Crystal record: Pd4CuSi3 (P4/mmm)

Pd4CuSi3 was derived from Pd4CuAl3 (P4/mmm) by replacing Al by Si.

The geometry is from r2SCAN (500 eV cutoff) under symmetry constraints. Values from PBEsol and the machine-learned potential PET-MAD-S 1.6 follow a separate relaxation.

Computing times, on virtual CPUs of a shared Intel Xeon server
Method | k-points | One run
r2SCAN | 13×13×3 | 60 s on 1 CPU
PBEsol | 13×13×3 | 53 s on 1 CPU
r2SCAN+SOC | 13×13×3 | 2.5 min on 1 CPU
HSE06 | 11×11×3 | 57 s on 6 CPUs
PET-MAD-S 1.6 | n/a | under 1 s on 1 CPU
One run is the wall time to compute the 8-atom cell from scratch, at fixed geometry with those k-points, plus any analysis of its bands, orbitals and charges, which differs between methods.

The density of states is a broadened average over interpolated bands, and can be 20% or more from the value at the Fermi level itself.

The crystal is tetragonal (P4/mmm). Its primitive cell in POSCAR format:
Pd4CuSi3
1.0
3.0404 0 0
0 3.0404 0
0 0 11.8581
Si Cu Pd
3 1 4
Direct
0.5 0.5 0.5
0.5 0.5 0.2386
0.5 0.5 0.7614
0.5 0.5 0
0 0 0.1333
0 0 0.8667
0 0 0.3773
0 0 0.6227

At 0 K, PBEsol finds an imaginary vibration in a supercell of 256 atoms, which may only come from too few k-points.

Method | Formation energy (eV/atom) | Volume per atom (Å³) | Bulk modulus (GPa) | Density of states at E_F (states/eV per atom)
r2SCAN | −0.272 | 13.70 | n/a | 0.34
PBEsol | −0.392 | 13.52 | 176 | 0.37
PET-MAD-S 1.6 | −0.297 | 13.67 | 158 | n/a

It has no band gap in r2SCAN. It has none in HSE06 either.